Relaxed structures: HfPd

In HfPd, every Pd atom was replaced by Cu, Rh or Ag. Each began in the structure of HfPd, and the atoms and the lattice relaxed within its symmetry.

HfPd (Pmma), relaxed in r2SCAN (our DFT code) (doubtful):
{"group": "Pmma", "cell": {"a": 4.54, "b": 3.187, "c": 5.027}, "sites": [["Hf", "2e", 0.25, 0, 0.7725], ["Pd", "2f", 0.25, 0.5, 0.311]]}

HfPd (Pmma), relaxed in vdW-DF-cx (VASP):
{"group": "Pmma", "cell": {"a": 4.634, "b": 3.065, "c": 4.959}, "sites": [["Hf", "2e", 0.25, 0, 0.778], ["Pd", "2f", 0.25, 0.5, 0.3044]]}

HfPd (Pmma), relaxed in HSE06 (our DFT code):
{"group": "Pmma", "cell": {"a": 4.538, "b": 3.197, "c": 5.068}, "sites": [["Hf", "2e", 0.25, 0, 0.7697], ["Pd", "2f", 0.25, 0.5, 0.3171]]}

HfCu (Pmma), relaxed in PBEsol (our DFT code):
{"group": "Pmma", "cell": {"a": 4.464, "b": 3.142, "c": 4.642}, "sites": [["Cu", "2f", 0.25, 0.5, 0.2989], ["Hf", "2e", 0.25, 0, 0.7695]]}

HfCu (Pmma), relaxed in HSE06 (our DFT code):
{"group": "Pmma", "cell": {"a": 4.522, "b": 3.214, "c": 4.691}, "sites": [["Cu", "2f", 0.25, 0.5, 0.2981], ["Hf", "2e", 0.25, 0, 0.765]]}

HfAg (Pmma), relaxed in PBEsol (our DFT code):
{"group": "Pmma", "cell": {"a": 4.891, "b": 2.965, "c": 5.165}, "sites": [["Ag", "2f", 0.25, 0.5, 0.3188], ["Hf", "2e", 0.25, 0, 0.8032]]}

HfAg (Pmma), relaxed in vdW-DF-cx (VASP):
{"group": "Pmma", "cell": {"a": 4.889, "b": 2.969, "c": 5.159}, "sites": [["Ag", "2f", 0.25, 0.5, 0.3182], ["Hf", "2e", 0.25, 0, 0.803]]}

HfAg (Pmma), relaxed in HSE06 (our DFT code):
{"group": "Pmma", "cell": {"a": 4.974, "b": 3.03, "c": 5.2}, "sites": [["Ag", "2f", 0.25, 0.5, 0.3076], ["Hf", "2e", 0.25, 0, 0.7918]]}

HfCu (Pmma), held on the lattice of HfPd, relaxed in r2SCAN (our DFT code):
{"group": "Pmma", "cell": {"a": 4.538, "b": 3.188, "c": 5.027}, "sites": [["Cu", "2f", 0.25, 0.5, 0.3136], ["Hf", "2e", 0.25, 0, 0.7699]]}

HfCu (Pmma), held on the lattice of HfPd, relaxed in PBEsol (our DFT code):
{"group": "Pmma", "cell": {"a": 4.637, "b": 3.056, "c": 4.974}, "sites": [["Cu", "2f", 0.25, 0.5, 0.3038], ["Hf", "2e", 0.25, 0, 0.7739]]}

HfCu (Pmma), held on the lattice of HfPd, relaxed in HSE06 (our DFT code):
{"group": "Pmma", "cell": {"a": 4.539, "b": 3.197, "c": 5.067}, "sites": [["Cu", "2f", 0.25, 0.5, 0.3123], ["Hf", "2e", 0.25, 0, 0.7685]]}
